Relaxed structures: SnPt3S2Se6

Sheets with different numbers of layers were taken from layered SnPt3S2Se6, stacked as in the bulk. Each sheet stands free in vacuum, and its atoms and in-plane lattice relaxed.

SnPt3S2Se6 (Pm), relaxed in rVV10 (our DFT code):
{"group": "Pm", "cell": {"a": 8.498, "b": 3.796, "c": 8.568, "beta": 100.35}, "sites": [["Pt", "1a", 0.5029, 0, 0.4964], ["Pt", "1b", 0.2498, 0.5, 0.7473], ["Pt", "1b", 0.7462, 0.5, 0.2499], ["S", "1a", 0.7005, 0, 0.0594], ["S", "1b", 0.4723, 0.5, 0.3049], ["Se", "1a", 0.2127, 0, 0.5426], ["Se", "1a", 0.302, 0, 0.953], ["Se", "1a", 0.7916, 0, 0.4517], ["Se", "1b", 0.0436, 0.5, 0.2319], ["Se", "1b", 0.5387, 0.5, 0.7013], ["Se", "1b", 0.9481, 0.5, 0.7628], ["Sn", "1a", 0.9916, 0, 0.9987]]}

SnPt3S2Se6 (Pm), relaxed in r2SCAN+D3(BJ) (our DFT code):
{"group": "Pm", "cell": {"a": 8.466, "b": 3.698, "c": 8.59, "beta": 96.76}, "sites": [["Pt", "1a", 0.503, 0, 0.4968], ["Pt", "1b", 0.2466, 0.5, 0.7439], ["Pt", "1b", 0.7496, 0.5, 0.2533], ["S", "1a", 0.7071, 0, 0.0695], ["S", "1b", 0.4791, 0.5, 0.3114], ["Se", "1a", 0.2159, 0, 0.5455], ["Se", "1a", 0.2952, 0, 0.9421], ["Se", "1a", 0.7882, 0, 0.4485], ["Se", "1b", 0.0409, 0.5, 0.2238], ["Se", "1b", 0.531, 0.5, 0.6948], ["Se", "1b", 0.9517, 0.5, 0.7715], ["Sn", "1a", 0.9918, 0, 0.9988]]}

A sheet of SnPt3S2Se6 (Pm), 1 layer, relaxed in HSE06+D3 (VASP):
12
Lattice="3.6675 0 0 0 12.6433 0 0 0 16.0864" pbc="T T F"
Se 1.834 11.468 6.476
Se 0 8.416 6.627
Se 0 2.26 6.699
Se 1.834 5.266 6.765
Pt 1.834 9.449 7.94
Pt 0 6.364 8.026
Pt 1.834 3.189 8.11
Sn 0 12.596 8.056
S 1.834 7.414 9.178
S 0 10.331 9.224
Se 0 4.277 9.413
Se 1.834 1.151 9.582

A sheet of SnPt3S2Se6 (Pm), 1 layer, relaxed in rVV10 (our DFT code):
12
Lattice="3.7522 0 0 0 12.9514 0 0 0 16.0864" pbc="T T F"
Se 1.876 11.737 6.439
Se 0 8.618 6.583
Se 0 2.318 6.663
Se 1.876 5.398 6.723
Pt 1.876 9.677 7.94
Pt 0 6.52 8.024
Pt 1.876 3.268 8.111
Sn 0 12.902 8.062
S 1.876 7.592 9.212
S 0 10.574 9.257
Se 0 4.386 9.455
Se 1.876 1.194 9.628

A sheet of SnPt3S2Se6 (Pm), 1 layer, relaxed in r2SCAN+D3(BJ) (our DFT code):
12
Lattice="3.6807 0 0 0 12.6899 0 0 0 16.0864" pbc="T T F"
Se 1.84 11.512 6.47
Se 0 8.446 6.613
Se 0 2.264 6.687
Se 1.84 5.286 6.748
Pt 1.84 9.484 7.941
Pt 0 6.387 8.023
Pt 1.84 3.201 8.107
Sn 0 12.644 8.058
S 1.84 7.44 9.193
S 0 10.369 9.239
Se 0 4.293 9.424
Se 1.84 1.158 9.594

A sheet of SnPt3S2Se6 (Pm), 2 layers, relaxed in HSE06+D3 (VASP):
24
Lattice="3.6731 0 0 0 12.6659 0 0 0 21.5447" pbc="T T F"
Se 1.837 11.425 6.294
Se 0 2.24 6.534
Se 0 8.382 6.51
Se 1.837 5.257 6.662
Pt 1.837 9.433 7.804
Sn 0 12.578 7.846
Pt 0 6.344 7.929
Pt 1.837 3.155 7.962
S 1.837 7.411 9.068
S 0 10.344 9.059
Se 0 4.226 9.271
Se 1.837 1.086 9.387
Se 1.837 5.274 12.134
Se 0 2.21 12.226
Se 0 8.643 12.325
Se 1.837 11.665 12.332
Pt 1.837 3.221 13.546
Pt 0 0.12 13.573
Sn 0 6.377 13.728
Pt 1.837 9.605 13.706
S 1.837 1.16 14.734
S 0 4.089 14.846
Se 0 10.717 14.984
Se 1.837 7.595 15.23

A sheet of SnPt3S2Se6 (Pm), 2 layers, relaxed in rVV10 (our DFT code):
24
Lattice="3.77 0 0 0 13.0144 0 0 0 21.5447" pbc="T T F"
Se 1.885 11.723 6.34
Se 0 2.34 6.573
Se 0 8.635 6.605
Se 1.885 5.45 6.751
Pt 1.885 9.718 7.933
Sn 0 12.948 7.898
Pt 1.885 3.27 8.053
Pt 0 6.552 8.068
S 1.885 7.644 9.246
S 0 10.675 9.202
Se 0 4.357 9.414
Se 1.885 1.138 9.492
Se 1.885 5.399 12.028
Se 0 2.255 12.086
Se 0 8.828 12.182
Se 1.885 11.958 12.156
Pt 0 0.092 13.438
Pt 1.885 3.282 13.453
Pt 1.885 9.841 13.579
Sn 0 6.528 13.678
S 1.885 1.15 14.643
S 0 4.162 14.797
Se 0 10.99 14.89
Se 1.885 7.817 15.188

A sheet of SnPt3S2Se6 (Pm), 2 layers, relaxed in r2SCAN+D3(BJ) (our DFT code):
24
Lattice="3.6882 0 0 0 12.7176 0 0 0 21.5447" pbc="T T F"
Se 1.844 11.47 6.31
Se 0 2.252 6.538
Se 0 8.421 6.538
Se 1.844 5.294 6.682
Pt 1.844 9.478 7.844
Sn 0 12.637 7.861
Pt 1.844 3.175 7.98
Pt 0 6.377 7.971
S 1.844 7.448 9.129
S 0 10.403 9.107
Se 0 4.242 9.309
Se 1.844 1.095 9.413
Se 1.844 5.293 12.103
Se 0 2.215 12.187
Se 0 8.663 12.281
Se 1.844 11.705 12.277
Pt 0 0.112 13.534
Pt 1.844 3.228 13.522
Sn 0 6.399 13.709
Pt 1.844 9.637 13.668
S 1.844 1.153 14.717
S 0 4.101 14.839
Se 0 10.754 14.959
Se 1.844 7.626 15.213
